Relaxed structures: MgHgZnTe3

In MgHgZnTe3, one Hg atom in 6 was replaced by Cu, Cd or Bi. All runs used one cell of 36 atoms, in which the atoms and the lattice relaxed.

Cu substituting for Hg in MgHgZnTe3 (Cm), 1 in 6, relaxed in r2SCAN:
36
Lattice="4.7134 -6.6687 5.7628 -4.7134 -6.6687 -5.7628 5.4522 0 -11.5798" pbc="T T T"
Te 2.225 -6.669 -14.893
Mg -0.522 -6.669 -14.433
Cu 3.396 -6.669 -12.565
Hg 3.386 -11.035 -12.549
Hg 3.386 -2.302 -12.549
Te 2.672 -8.697 -11.127
Te 2.672 -4.64 -11.127
Zn 0.084 -8.874 -10.635
Zn 0.084 -4.463 -10.635
Te 6.827 -8.898 -9.312
Te -0.634 -6.669 -9.302
Te 6.827 -4.439 -9.312
Mg 4.096 -8.876 -8.718
Mg 4.096 -4.461 -8.718
Te 3.488 -11.106 -7.18
Te 3.488 -6.669 -7.155
Te 3.488 -2.231 -7.18
Hg 0.665 -6.669 -6.785
Te 7.381 -6.669 -5.264
Te -0.08 -8.894 -5.203
Te -0.08 -4.443 -5.203
Zn -2.686 -8.834 -4.754
Zn 4.774 -6.669 -4.838
Zn -2.686 -4.503 -4.754
Te 4.107 -8.905 -3.546
Te 4.107 -4.433 -3.546
Mg 1.356 0 -2.877
Mg 1.387 -8.851 -2.817
Mg 1.387 -4.487 -2.817
Te 0.765 -11.118 -1.326
Te 0.544 -6.669 -1.322
Te 0.765 -2.22 -1.326
Hg 5.391 -8.896 -1.029
Hg 5.391 -4.441 -1.029
Te 4.582 -6.669 0.519
Zn 1.962 -6.669 0.897

Cu substituting for Hg in MgHgZnTe3 (Cm), 1 in 6, relaxed in PBEsol:
36
Lattice="4.6695 -6.6181 5.7187 -4.6695 -6.6181 -5.7187 5.4215 0 -11.5075" pbc="T T T"
Te 2.244 -6.618 -14.792
Mg -0.495 -6.618 -14.335
Hg 3.368 -10.954 -12.458
Cu 3.38 -6.618 -12.493
Hg 3.368 -2.282 -12.458
Te 2.663 -8.623 -11.078
Te 2.663 -4.613 -11.078
Zn 0.103 -8.807 -10.559
Zn 0.103 -4.429 -10.559
Te 6.795 -8.831 -9.255
Te 6.795 -4.405 -9.255
Te -0.603 -6.618 -9.237
Mg 4.069 -8.813 -8.673
Mg 4.069 -4.423 -8.673
Te 3.46 -11.023 -7.121
Te 3.463 -6.618 -7.102
Te 3.46 -2.213 -7.121
Hg 0.671 -6.618 -6.736
Te -0.076 -8.827 -5.18
Te 7.324 -6.618 -5.246
Te -0.076 -4.409 -5.18
Zn 4.742 -6.618 -4.806
Zn -2.661 -8.768 -4.718
Zn -2.661 -4.468 -4.718
Te 4.091 -8.839 -3.527
Te 4.091 -4.398 -3.527
Mg 1.351 0 -2.864
Mg 1.382 -8.78 -2.798
Mg 1.382 -4.457 -2.798
Te 0.748 -11.033 -1.307
Te 0.516 -6.618 -1.302
Te 0.748 -2.203 -1.307
Hg 5.348 -8.828 -1.025
Hg 5.348 -4.409 -1.025
Te 4.536 -6.618 0.496
Zn 1.938 -6.618 0.892

Cd substituting for Hg in MgHgZnTe3 (Cm), 1 in 6, relaxed in r2SCAN:
36
Lattice="4.7522 -6.7535 5.7828 -4.7522 -6.7535 -5.7828 5.4501 0 -11.5814" pbc="T T T"
Te 2.089 -6.753 -15.091
Mg -0.635 -6.753 -14.444
Cd 3.39 -6.753 -12.575
Te 2.627 -8.994 -11.027
Te 2.627 -4.513 -11.027
Zn 0.015 -9.004 -10.616
Zn 0.015 -4.503 -10.616
Te 6.836 -9.005 -9.318
Te -0.64 -6.753 -9.309
Te 6.836 -4.502 -9.318
Mg 4.112 -9.007 -8.657
Mg 4.112 -4.5 -8.657
Mg -3.362 -6.753 -8.647
Te 3.483 -11.258 -7.153
Te 3.484 -6.753 -7.154
Te 3.483 -2.249 -7.153
Hg 8.128 -9.007 -6.796
Hg 0.651 -6.753 -6.787
Hg 8.128 -4.5 -6.796
Te -0.102 -9.005 -5.232
Te 7.377 -6.753 -5.244
Te -0.102 -4.502 -5.232
Zn 4.767 -6.753 -4.836
Zn -2.714 -4.506 -4.825
Te 4.115 -9.005 -3.53
Te 4.115 -4.502 -3.53
Mg 1.395 -9.003 -2.867
Mg 1.395 -4.504 -2.867
Te 0.76 -11.254 -1.363
Te 0.756 -6.753 -1.362
Te 0.76 -2.253 -1.363
Hg 5.401 -9.005 -1.005
Hg 5.401 -4.502 -1.005
Te 4.652 -6.753 0.551
Zn 2.043 -6.753 0.959
Zn 2.038 -2.248 0.958

Cd substituting for Hg in MgHgZnTe3 (Cm), 1 in 6, relaxed in PBEsol:
36
Lattice="4.7165 -6.7029 5.7403 -4.7165 -6.7029 -5.7403 5.4148 0 -11.5008" pbc="T T T"
Te 2.092 -6.703 -14.985
Mg -0.625 -6.703 -14.344
Cd 3.366 -6.703 -12.488
Te 2.608 -8.925 -10.964
Te 2.608 -4.481 -10.964
Zn 0.019 -8.936 -10.539
Zn 0.019 -4.47 -10.539
Te 6.804 -8.938 -9.253
Te 6.804 -4.468 -9.253
Te -0.62 -6.703 -9.242
Mg 4.088 -8.939 -8.6
Mg -3.334 -6.703 -8.588
Mg 4.088 -4.467 -8.6
Te 3.449 -11.173 -7.092
Te 3.45 -6.703 -7.093
Te 3.449 -2.233 -7.092
Hg 8.072 -8.941 -6.746
Hg 0.647 -6.703 -6.737
Hg 8.072 -4.464 -6.746
Te -0.103 -8.937 -5.208
Te 7.323 -6.703 -5.224
Te -0.103 -4.469 -5.208
Zn -2.693 -8.935 -4.787
Zn 4.735 -6.703 -4.8
Zn -2.693 -4.471 -4.787
Te 4.101 -8.938 -3.505
Te 4.101 -4.468 -3.505
Mg 1.388 -8.936 -2.85
Mg 1.388 -4.47 -2.85
Te 0.744 -11.169 -1.342
Te 0.74 -6.703 -1.34
Te 0.744 -2.237 -1.342
Hg 5.362 -8.938 -0.997
Hg 5.362 -4.468 -0.997
Te 4.615 -6.703 0.532
Zn 2.027 -6.703 0.955

Bi substituting for Hg in MgHgZnTe3 (Cm), 1 in 6, relaxed in r2SCAN:
36
Lattice="4.7387 -6.7795 5.838 -4.7387 -6.7795 -5.838 5.4611 0 -11.7134" pbc="T T T"
Te 2.058 -6.78 -15.6
Mg -0.548 -6.78 -14.604
Bi 2.674 -6.78 -12.573
Te 2.64 -9.289 -10.955
Te 2.64 -4.27 -10.955
Te 6.884 -9.037 -9.46
Te 6.884 -4.522 -9.46
Te -0.581 -6.78 -9.414
Mg -3.31 -6.78 -8.768
Mg 4.203 -9.052 -8.647
Mg 4.203 -4.507 -8.647
Te 3.572 -11.333 -7.187
Te 3.503 -6.78 -7.211
Te 3.572 -2.226 -7.187
Hg 8.196 -8.942 -6.952
Hg 8.196 -4.617 -6.952
Hg 0.639 -6.78 -6.87
Te -0.051 -9.053 -5.33
Te 7.378 -6.78 -5.302
Te -0.051 -4.506 -5.33
Zn 4.761 -6.78 -4.879
Zn 4.755 -11.237 -4.806
Zn 4.755 -2.322 -4.806
Te 4.082 -8.99 -3.518
Te 4.082 -4.569 -3.518
Mg 1.353 -8.93 -2.897
Mg 1.353 -4.629 -2.897
Te 0.797 -11.259 -1.47
Te 0.797 -2.3 -1.47
Te 0.623 -6.78 -1.332
Hg 5.468 -9.018 -1.033
Hg 5.468 -4.541 -1.033
Te 4.676 -6.78 0.535
Zn 2.077 -11.241 0.847
Zn 2.077 -2.318 0.847
Zn 2.049 -6.78 0.882

Bi substituting for Hg in MgHgZnTe3 (Cm), 1 in 6, relaxed in PBEsol:
36
Lattice="4.6924 -6.7334 5.7987 -4.6924 -6.7334 -5.7987 5.4148 0 -11.6405" pbc="T T T"
Te 2.08 -6.733 -15.508
Mg -0.523 -6.733 -14.527
Bi 2.651 -6.733 -12.492
Te 2.62 -9.241 -10.888
Te 2.62 -4.226 -10.888
Te 6.841 -8.977 -9.406
Te -0.558 -6.733 -9.36
Te 6.841 -4.49 -9.406
Mg -3.282 -6.733 -8.723
Mg 4.177 -8.99 -8.583
Mg 4.177 -4.477 -8.583
Te 3.463 -6.733 -7.151
Te 3.544 -11.266 -7.136
Te 3.544 -2.201 -7.136
Hg 8.122 -8.891 -6.909
Hg 8.122 -4.576 -6.909
Hg 0.634 -6.733 -6.828
Te -0.039 -8.994 -5.314
Te 7.315 -6.733 -5.291
Te -0.039 -4.472 -5.314
Zn 4.708 -11.159 -4.772
Zn 4.722 -6.733 -4.842
Zn 4.708 -2.308 -4.772
Te 4.052 -8.925 -3.492
Te 4.052 -4.542 -3.492
Mg 1.328 -8.851 -2.875
Mg 1.328 -4.615 -2.875
Te 0.789 -11.179 -1.455
Te 0.789 -2.287 -1.455
Te 0.525 -6.733 -1.291
Hg 5.424 -8.952 -1.028
Hg 5.424 -4.514 -1.028
Te 4.611 -6.733 0.507
Zn 2.067 -11.155 0.837
Zn 2.067 -2.311 0.837
Zn 2.007 -6.733 0.884
